Relaxed structures: Y2W

Hydrostatic pressure was applied to Y2W. The atoms and the lattice relaxed at each pressure.

Y2W (I4/mmm), unstable to distortion according to a learned potential, relaxed in r2SCAN (our DFT code):
{"group": "I4/mmm", "cell": {"a": 3.388, "c": 13.861}, "sites": [["W", "2a", 0, 0, 0], ["Y", "4e", 0, 0, 0.3683]]}

Y2W (I4/mmm), unstable to distortion according to a learned potential, relaxed in AM05 (VASP):
{"group": "I4/mmm", "cell": {"a": 3.357, "c": 13.423}, "sites": [["W", "2a", 0, 0, 0], ["Y", "4e", 0, 0, 0.3675]]}

Y2W (I4/mmm), unstable to distortion according to a learned potential, relaxed in TM (VASP):
{"group": "I4/mmm", "cell": {"a": 3.342, "c": 13.801}, "sites": [["W", "2a", 0, 0, 0], ["Y", "4e", 0, 0, 0.3647]]}

Y2W (I4/mmm), unstable to distortion according to a learned potential, relaxed in r2SCAN+SOC (our DFT code):
{"group": "I4/mmm", "cell": {"a": 3.371, "c": 14.006}, "sites": [["W", "2a", 0, 0, 0], ["Y", "4e", 0, 0, 0.3679]]}

Y2W (I4/mmm), unstable to distortion according to a learned potential, relaxed in HSE06 (our DFT code):
{"group": "I4/mmm", "cell": {"a": 3.401, "c": 13.781}, "sites": [["W", "2a", 0, 0, 0], ["Y", "4e", 0, 0, 0.3687]]}

Y2W (I4/mmm), unstable to distortion according to a learned potential, relaxed in HSE03 (our DFT code):
{"group": "I4/mmm", "cell": {"a": 3.4, "c": 13.777}, "sites": [["W", "2a", 0, 0, 0], ["Y", "4e", 0, 0, 0.3686]]}

Y2W (I4/mmm), at 2 GPa, relaxed in r2SCAN (our DFT code):
{"group": "I4/mmm", "cell": {"a": 3.339, "c": 13.762}, "sites": [["W", "2a", 0, 0, 0], ["Y", "4e", 0, 0, 0.3656]]}

Y2W (I4/mmm), at 2 GPa, relaxed in PBEsol (our DFT code):
{"group": "I4/mmm", "cell": {"a": 3.345, "c": 13.088}, "sites": [["W", "2a", 0, 0, 0], ["Y", "4e", 0, 0, 0.3647]]}

Y2W (I4/mmm), at 2 GPa, relaxed in AM05 (VASP):
{"group": "I4/mmm", "cell": {"a": 3.334, "c": 13.135}, "sites": [["W", "2a", 0, 0, 0], ["Y", "4e", 0, 0, 0.3651]]}

Y2W (I4/mmm), at 2 GPa, relaxed in TM (VASP):
{"group": "I4/mmm", "cell": {"a": 3.303, "c": 13.68}, "sites": [["W", "2a", 0, 0, 0], ["Y", "4e", 0, 0, 0.3627]]}

Y2W (I4/mmm), at 2 GPa, relaxed in r2SCAN+SOC (our DFT code):
{"group": "I4/mmm", "cell": {"a": 3.321, "c": 13.912}, "sites": [["W", "2a", 0, 0, 0], ["Y", "4e", 0, 0, 0.3653]]}

Y2W (I4/mmm), at 2 GPa, relaxed in HSE06 (our DFT code):
{"group": "I4/mmm", "cell": {"a": 3.38, "c": 13.466}, "sites": [["W", "2a", 0, 0, 0], ["Y", "4e", 0, 0, 0.3664]]}

Y2W (I4/mmm), at 2 GPa, relaxed in HSE03 (our DFT code):
{"group": "I4/mmm", "cell": {"a": 3.379, "c": 13.464}, "sites": [["W", "2a", 0, 0, 0], ["Y", "4e", 0, 0, 0.3663]]}

Y2W (I4/mmm), at 4 GPa, relaxed in r2SCAN (our DFT code):
{"group": "I4/mmm", "cell": {"a": 3.296, "c": 13.695}, "sites": [["W", "2a", 0, 0, 0], ["Y", "4e", 0, 0, 0.3636]]}

Y2W (I4/mmm), at 4 GPa, relaxed in PBEsol (our DFT code) (doubtful: it relaxed to a cell whose proportions differ from the given one's by over 8%):
{"group": "I4/mmm", "cell": {"a": 3.352, "c": 12.572}, "sites": [["W", "2a", 0, 0, 0], ["Y", "4e", 0, 0, 0.3619]]}

Y2W (I4/mmm), at 4 GPa, relaxed in AM05 (VASP) (doubtful: it relaxed to a cell whose proportions differ from the given one's by over 8%):
{"group": "I4/mmm", "cell": {"a": 3.336, "c": 12.673}, "sites": [["W", "2a", 0, 0, 0], ["Y", "4e", 0, 0, 0.3625]]}

Y2W (I4/mmm), at 4 GPa, relaxed in TM (VASP):
{"group": "I4/mmm", "cell": {"a": 3.266, "c": 13.601}, "sites": [["W", "2a", 0, 0, 0], ["Y", "4e", 0, 0, 0.3611]]}

Y2W (I4/mmm), at 4 GPa, relaxed in r2SCAN+SOC (our DFT code):
{"group": "I4/mmm", "cell": {"a": 3.268, "c": 13.911}, "sites": [["W", "2a", 0, 0, 0], ["Y", "4e", 0, 0, 0.363]]}

Y2W (I4/mmm), at 4 GPa, relaxed in HSE06 (our DFT code):
{"group": "I4/mmm", "cell": {"a": 3.362, "c": 13.197}, "sites": [["W", "2a", 0, 0, 0], ["Y", "4e", 0, 0, 0.3647]]}

Y2W (I4/mmm), at 4 GPa, relaxed in HSE03 (our DFT code):
{"group": "I4/mmm", "cell": {"a": 3.363, "c": 13.183}, "sites": [["W", "2a", 0, 0, 0], ["Y", "4e", 0, 0, 0.3645]]}

Y2W (I4/mmm), at 8 GPa, relaxed in r2SCAN (our DFT code):
{"group": "I4/mmm", "cell": {"a": 3.37, "c": 12.354}, "sites": [["W", "2a", 0, 0, 0], ["Y", "4e", 0, 0, 0.3604]]}

Y2W (I4/mmm), at 8 GPa, relaxed in PBEsol (our DFT code):
{"group": "I4/mmm", "cell": {"a": 3.362, "c": 11.755}, "sites": [["W", "2a", 0, 0, 0], ["Y", "4e", 0, 0, 0.3574]]}

Y2W (I4/mmm), at 8 GPa, relaxed in AM05 (VASP):
{"group": "I4/mmm", "cell": {"a": 3.349, "c": 11.81}, "sites": [["W", "2a", 0, 0, 0], ["Y", "4e", 0, 0, 0.3578]]}

Y2W (I4/mmm), at 8 GPa, relaxed in TM (VASP):
{"group": "I4/mmm", "cell": {"a": 3.353, "c": 12.194}, "sites": [["W", "2a", 0, 0, 0], ["Y", "4e", 0, 0, 0.3579]]}

Y2W (I4/mmm), at 8 GPa, relaxed in HSE06 (our DFT code):
{"group": "I4/mmm", "cell": {"a": 3.387, "c": 12.25}, "sites": [["W", "2a", 0, 0, 0], ["Y", "4e", 0, 0, 0.3609]]}

Y2W (I4/mmm), at 8 GPa, relaxed in HSE03 (our DFT code):
{"group": "I4/mmm", "cell": {"a": 3.384, "c": 12.257}, "sites": [["W", "2a", 0, 0, 0], ["Y", "4e", 0, 0, 0.3607]]}
